Relaxed structures: SrFePdGe2

Films of SrFePdGe2 with (100) faces were cut to different thicknesses. Each has the bulk's composition, and bare surfaces. The in-plane lattice was held at the bulk's, and all atoms relaxed.

The (100) surface of SrFePdGe2 (I-4m2), 4.2 Å film, spin-polarized, relaxed in PBEsol (Quantum ESPRESSO):
10
Lattice="4.2416 0 0 0 10.3224 0 0 0 15.1221" pbc="T T F"
Ge 2.121 1.204 6.327
Ge 2.121 8.971 6.43
Sr 2.121 5.267 6.475
Pd 0 2.436 6.625
Fe 0 7.928 6.987
Fe 2.121 2.767 8.135
Pd 2.121 7.597 8.497
Sr 0 0.105 8.647
Ge 0 3.809 8.692
Ge 0 6.365 8.796

The (100) surface of SrFePdGe2 (I-4m2), 6.4 Å film, spin-polarized, relaxed in PBEsol (Quantum ESPRESSO):
15
Lattice="4.2416 0 0 0 10.3224 0 0 0 17.2442" pbc="T T F"
Sr 2.121 5.165 6.427
Ge 2.121 8.885 6.395
Ge 2.121 1.347 6.55
Pd 0 2.479 6.752
Fe 0 7.883 6.808
Fe 2.121 2.655 8.622
Ge 0 3.948 8.622
Ge 0 6.434 8.622
Pd 2.121 7.718 8.622
Sr 0 10.305 8.622
Fe 0 7.883 10.436
Pd 0 2.479 10.492
Ge 2.121 1.347 10.694
Sr 2.121 5.165 10.817
Ge 2.121 8.885 10.849

The (100) surface of SrFePdGe2 (I-4m2), 8.5 Å film, spin-polarized, relaxed in PBEsol (Quantum ESPRESSO):
20
Lattice="4.2416 0 0 0 10.3224 0 0 0 19.3663" pbc="T T F"
Ge 2.121 8.764 6.361
Ge 2.121 1.461 6.485
Sr 2.121 5.171 6.466
Pd 0 2.567 6.693
Fe 0 7.787 6.866
Sr 0 10.32 8.45
Fe 2.121 2.664 8.581
Pd 2.121 7.708 8.625
Ge 0 3.876 8.695
Ge 0 6.454 8.827
Ge 2.121 1.293 10.54
Pd 0 2.546 10.742
Ge 2.121 9.037 10.671
Fe 0 7.825 10.785
Sr 2.121 5.159 10.916
Fe 2.121 2.626 12.5
Pd 2.121 7.728 12.674
Sr 0 0.01 12.901
Ge 0 6.622 12.881
Ge 0 3.603 13.006
